Na2LaLuO4 (I-4m2)

Na2LaLuO4 was derived from NaLaO2 (P21/c; itself made from LiLaO2 by substitution) by replacing 50% of the La by Lu in an ordered pattern.

The geometry is from PBE (Quantum ESPRESSO, 90 Ry cutoff) under symmetry constraints. Single-point runs followed with the hybrid HSE06 (VASP). Values from the machine-learned potential MACE-MPA-0 and RPBE (VASP) follow a separate relaxation.

Computing times, on virtual CPUs of a shared server
Method | k-points | One run
PBE (Quantum ESPRESSO) | 5×5×5 | 3.2 min on 2 CPUs
RPBE (VASP) | 5×5×5 | not given
HSE06 (VASP) | 3×3×3 | not given
MACE-MPA-0 | n/a | under 1 s on 1 CPU
One run is the wall time to compute the 8-atom cell from scratch, at fixed geometry with those k-points, plus any analysis of its bands, orbitals and charges, which differs between methods.

PBE (Quantum ESPRESSO): With a pseudopotential that has Lu's f shell in the core, Lu's bonds to O and F come out up to 2% shorter than in all-electron runs with the same functional, and volumes up to 6% smaller. RPBE (VASP): With the Lu_3 pseudopotential, Lu's bonds to O and F come out up to about 1% shorter than in all-electron runs with the same functional, and volumes up to 4% smaller.

data_Na2LaLuO4
_symmetry_space_group_name_H-M 'I-4m2'
_symmetry_Int_Tables_number 119
_cell_length_a 4.662
_cell_length_b 4.662
_cell_length_c 10.776
_cell_angle_alpha 90
_cell_angle_beta 90
_cell_angle_gamma 90
loop_
_atom_site_label
_atom_site_fract_x
_atom_site_fract_y
_atom_site_fract_z
O1 0.5 0 0.0191
O2 0 0 0.2033
Na1 0 0.5 0.25
Na2 0 0 0.5
Lu1 0 0 0
La1 0.5 0 0.25

Na has 4 O at 2.34 to 2.38 Å; La has 6 O at 2.38 to 2.49 Å; Lu has 6 O at 2.19 to 2.34 Å.

Band gap (eV): PBE gives 3.54, HSE06 gives 5.03, RPBE gives 3.55
Formation energy (eV/atom): PBE gives −2.733, MACE-MPA-0 gives −2.902, RPBE gives −2.624
Volume per atom (Å³): PBE gives 14.64, MACE-MPA-0 gives 14.77, RPBE gives 15.19
Bulk modulus (GPa): PBE gives 94, MACE-MPA-0 gives 93, RPBE gives 87
Harmonic-mean electron mass (m_e): RPBE gives 0.414
Harmonic-mean hole mass (m_e): RPBE gives 1.15

In PBE the gap is indirect; the valence edge is mainly O p; the conduction edge is mainly Na s, O s and Lu s.

At 0 K, PBE finds no imaginary vibration at the zone centre. Its PBE energy of mixing from NaLaO2 and NaLuO2 in the I41/amd structure is +28 meV/atom.